Relaxed structures: Na4CdAs2

Biaxial strain was applied to Na4CdAs2 in the (0001) plane. Positive strain is tensile. The atoms and the rest of the lattice relaxed, so that the only stress is the imposed one.

Na4CdAs2 (R-3m), relaxed in optB88-vdW (SIESTA):
{"group": "R-3m", "cell": {"a": 5.102, "c": 26.357}, "sites": [["As", "6c", 0, 0, 0.0954], ["Cd", "3a", 0, 0, 0], ["Na", "6c", 0, 0, 0.2084], ["Na", "6c", 0, 0, 0.403]]}

Na4CdAs2 (R-3m), -1.2% biaxial strain in the (0001) plane, relaxed in HSE06 (our DFT code):
{"group": "R-3m", "cell": {"a": 5.074, "c": 26.489}, "sites": [["As", "6c", 0, 0, 0.0941], ["Cd", "3a", 0, 0, 0], ["Na", "6c", 0, 0, 0.2068], ["Na", "6c", 0, 0, 0.4071]]}

Na4CdAs2 (R-3m), -1.2% biaxial strain in the (0001) plane, relaxed in PBEsol (our DFT code):
{"group": "R-3m", "cell": {"a": 5.04, "c": 26.223}, "sites": [["As", "6c", 0, 0, 0.0943], ["Cd", "3a", 0, 0, 0], ["Na", "6c", 0, 0, 0.2074], ["Na", "6c", 0, 0, 0.4034]]}

Na4CdAs2 (R-3m), -1.2% biaxial strain in the (0001) plane, relaxed in r2SCAN (our DFT code):
{"group": "R-3m", "cell": {"a": 5.046, "c": 26.384}, "sites": [["As", "6c", 0, 0, 0.0941], ["Cd", "3a", 0, 0, 0], ["Na", "6c", 0, 0, 0.2067], ["Na", "6c", 0, 0, 0.4045]]}

Na4CdAs2 (R-3m), -1.2% biaxial strain in the (0001) plane, relaxed in optB88-vdW (SIESTA):
{"group": "R-3m", "cell": {"a": 5.041, "c": 26.462}, "sites": [["As", "6c", 0, 0, 0.0951], ["Cd", "3a", 0, 0, 0], ["Na", "6c", 0, 0, 0.2079], ["Na", "6c", 0, 0, 0.4025]]}

Na4CdAs2 (R-3m), +1.2% biaxial strain in the (0001) plane, relaxed in HSE06 (our DFT code):
{"group": "R-3m", "cell": {"a": 5.198, "c": 26.282}, "sites": [["As", "6c", 0, 0, 0.0948], ["Cd", "3a", 0, 0, 0], ["Na", "6c", 0, 0, 0.2079], ["Na", "6c", 0, 0, 0.4092]]}

Na4CdAs2 (R-3m), +1.2% biaxial strain in the (0001) plane, relaxed in PBEsol (our DFT code):
{"group": "R-3m", "cell": {"a": 5.163, "c": 26.003}, "sites": [["As", "6c", 0, 0, 0.0951], ["Cd", "3a", 0, 0, 0], ["Na", "6c", 0, 0, 0.2085], ["Na", "6c", 0, 0, 0.4055]]}

Na4CdAs2 (R-3m), +1.2% biaxial strain in the (0001) plane, relaxed in r2SCAN (our DFT code):
{"group": "R-3m", "cell": {"a": 5.168, "c": 26.185}, "sites": [["As", "6c", 0, 0, 0.0948], ["Cd", "3a", 0, 0, 0], ["Na", "6c", 0, 0, 0.2077], ["Na", "6c", 0, 0, 0.4064]]}

Na4CdAs2 (R-3m), +1.2% biaxial strain in the (0001) plane, relaxed in optB88-vdW (SIESTA):
{"group": "R-3m", "cell": {"a": 5.164, "c": 26.252}, "sites": [["As", "6c", 0, 0, 0.0958], ["Cd", "3a", 0, 0, 0], ["Na", "6c", 0, 0, 0.2088], ["Na", "6c", 0, 0, 0.4044]]}

Na4CdAs2 (R-3m), +2.4% biaxial strain in the (0001) plane, relaxed in HSE06 (our DFT code):
{"group": "R-3m", "cell": {"a": 5.259, "c": 26.185}, "sites": [["As", "6c", 0, 0, 0.0951], ["Cd", "3a", 0, 0, 0], ["Na", "6c", 0, 0, 0.2084], ["Na", "6c", 0, 0, 0.4102]]}

Na4CdAs2 (R-3m), +2.4% biaxial strain in the (0001) plane, relaxed in PBEsol (our DFT code):
{"group": "R-3m", "cell": {"a": 5.224, "c": 25.898}, "sites": [["As", "6c", 0, 0, 0.0954], ["Cd", "3a", 0, 0, 0], ["Na", "6c", 0, 0, 0.2091], ["Na", "6c", 0, 0, 0.4066]]}

Na4CdAs2 (R-3m), +2.4% biaxial strain in the (0001) plane, relaxed in r2SCAN (our DFT code):
{"group": "R-3m", "cell": {"a": 5.23, "c": 26.092}, "sites": [["As", "6c", 0, 0, 0.0951], ["Cd", "3a", 0, 0, 0], ["Na", "6c", 0, 0, 0.2082], ["Na", "6c", 0, 0, 0.4074]]}

Na4CdAs2 (R-3m), +2.4% biaxial strain in the (0001) plane, relaxed in optB88-vdW (SIESTA):
{"group": "R-3m", "cell": {"a": 5.225, "c": 26.156}, "sites": [["As", "6c", 0, 0, 0.0961], ["Cd", "3a", 0, 0, 0], ["Na", "6c", 0, 0, 0.2095], ["Na", "6c", 0, 0, 0.4051]]}

Na4CdAs2 (R-3m), +2.4% biaxial strain in the (0001) plane, other dimensions held, relaxed in HSE06 (our DFT code):
{"group": "R-3m", "cell": {"a": 5.259, "c": 26.426}, "sites": [["As", "6c", 0, 0, 0.0945], ["Cd", "3a", 0, 0, 0], ["Na", "6c", 0, 0, 0.2079], ["Na", "6c", 0, 0, 0.4098]]}

Na4CdAs2 (R-3m), +2.4% biaxial strain in the (0001) plane, other dimensions held, relaxed in PBEsol (our DFT code):
{"group": "R-3m", "cell": {"a": 5.224, "c": 26.115}, "sites": [["As", "6c", 0, 0, 0.0949], ["Cd", "3a", 0, 0, 0], ["Na", "6c", 0, 0, 0.2086], ["Na", "6c", 0, 0, 0.4062]]}

Na4CdAs2 (R-3m), +2.4% biaxial strain in the (0001) plane, other dimensions held, relaxed in r2SCAN (our DFT code):
{"group": "R-3m", "cell": {"a": 5.23, "c": 26.291}, "sites": [["As", "6c", 0, 0, 0.0946], ["Cd", "3a", 0, 0, 0], ["Na", "6c", 0, 0, 0.2078], ["Na", "6c", 0, 0, 0.407]]}

Na4CdAs2 (R-3m), +2.4% biaxial strain in the (0001) plane, other dimensions held, relaxed in optB88-vdW (SIESTA):
{"group": "R-3m", "cell": {"a": 5.225, "c": 26.362}, "sites": [["As", "6c", 0, 0, 0.0956], ["Cd", "3a", 0, 0, 0], ["Na", "6c", 0, 0, 0.2089], ["Na", "6c", 0, 0, 0.4049]]}
